Monoclinic Co3IrNi2 from first principles

This crystal was built from Co3PtNi2 (P2/m; itself made from Ni by substitution) by replacing Pt by Ir.

Method
r2SCAN: meta-GGA DFT (our DFT code), gave the structure
PBEsol: plane-wave DFT (our DFT code), relaxed for itself
optB88-vdW+SOC: plane-wave DFT (VASP), at the r2SCAN geometry

Computing times, on virtual CPUs of a shared AMD EPYC server
Method | k-points | One run
r2SCAN (our DFT code) | 9×15×6 | 2.1 min on 2 CPUs
PBEsol (our DFT code) | 9×15×6 | 1.9 min on 1 CPU
optB88-vdW+SOC (VASP) | 9×15×6 | not given
MS1 (VASP) | 9×15×6 | not given
TM (VASP) | 9×15×6 | not given
r2SCAN+rVV10 (our DFT code) | 9×15×6 | 63 s on 2 CPUs
PBEsol+DMFT (w2dynamics) | 16×10×6 | not given
One run is the wall time to compute the 6-atom cell from scratch, at fixed geometry with those k-points, plus any analysis of its bands, orbitals and charges, which differs between methods. DMFT's k-points and times are for primitive cells, which can have fewer atoms, and one run covers its bands and all the iterations of its loop.

r2SCAN tends to overstate a metal's moments. Bulk Co3IrNi2 was computed with parallel spins. At its relaxed geometry under PBEsol, the lower of two antiparallel starts ends about 30 meV per magnetic atom higher, and no other order was tried. That test may not hold for r2SCAN, which finds much larger moments.

Properties
Property | Method and value
Formation energy (eV/atom) | r2SCAN gives 0.021, PBEsol gives 0.036
Spin moment per atom (μB) | r2SCAN gives 1.28, PBEsol gives 1.06, optB88-vdW+SOC gives 1.05
Volume per atom (Å³) | r2SCAN gives 11.47, PBEsol gives 11.16
Bulk modulus (GPa) | r2SCAN gives 214, PBEsol gives 252

It has no band gap in r2SCAN, and the states at the Fermi level are mainly Co d and Ni d. The hybrid HSE06 in our DFT code has no result, as it relaxes the crystal to another structure. Dynamical mean-field theory (PBEsol+DMFT in w2dynamics; U = 7.3 eV and J = 0.88 eV on Co d; U = 8.5 eV and J = 0.93 eV on Ni d) describes the paramagnet at 600 K. Such results depend on U and J. The paramagnet is a Fermi liquid. It has a mass enhancement of 2.2 and unscreened d moments of up to 0.9 μB.

Stability
At 0 K, PBEsol finds no imaginary vibration at the zone centre. In r2SCAN it is unstable against its elements.

Structure
The crystal is monoclinic (P2/m). Its primitive cell in POSCAR format:
Co3IrNi2
1.0
0 -0.0541 4.392
2.5402 0 0
0 6.1657 0.006
Co Ni Ir
3 2 1
Direct
0.3319 0.5 0.8426
0.6681 0.5 0.1574
0 0.5 0.5
0.8418 0 0.8374
0.1582 0 0.1626
0.5 0 0.5